Computed properties of LiInTe2 (Fd-3m)

This crystal was modelled from CuSbSe2 (R-3m; itself made from SnSe by substitution) by replacing Se by Te, then replacing Sb by In, then replacing Cu by Li, then rearranging the Li and In atoms into a pattern of space group Fd-3m.

Method
We optimised the atoms and lattice with plane-wave PBEsol, keeping the symmetry. We then ran r2SCAN on the result. For comparison we relaxed it with the machine-learned potential MACE-MPA-0.

Computing times, on virtual CPUs of a shared Intel Xeon (Granite Rapids) server
Method | k-points | One run
PBEsol | 5×5×5 | 72 s on 1 CPU
r2SCAN | 5×5×5 | 82 s on 2 CPUs
MACE-MPA-0 | n/a | under 1 s on 1 CPU
One run is the wall time to compute the 16-atom cell from scratch, at fixed geometry with those k-points, plus any analysis of its bands, orbitals and charges, which differs between methods.

The density of states is a broadened average over interpolated bands, and can be 20% or more from the value at the Fermi level itself. The orbitals' densities at the program's own Fermi level add up to more than the PBEsol density of states. Two such values in three are over 10% too low, and some by half.

Structure
Cubic, Fd-3m (No. 227, origin choice 1), with a = 11.875 Å
Li 16d (0.1250, 0.1250, 0.6250)
In 16c (0.1250, 0.1250, 0.1250)
Te 32e (0.1246, 0.1246, 0.3754)

Stability
At 0 K, MACE-MPA-0 finds no imaginary vibration at the zone centre.

Properties
Property | Method and value
Formation energy (eV/atom) | PBEsol gives −0.514, MACE-MPA-0 gives −0.546
Volume per atom (Å³) | PBEsol gives 26.17, MACE-MPA-0 gives 27.54
Bulk modulus (GPa) | PBEsol gives 36, MACE-MPA-0 gives 30
Density of states within 0.4 eV of E_F (states/eV per atom) | PBEsol gives 0.25, r2SCAN gives 0.15
Shear modulus (GPa) | PBEsol gives 21, MACE-MPA-0 gives 17
Debye temperature from elasticity (K) | PBEsol gives 209, MACE-MPA-0 gives 190

It has no band gap in PBEsol, and the states at the Fermi level are mainly Te p.

Experiment
A sample of this composition has been made, with a cell that fits I-42d (quoted by Reshak et al., 2016).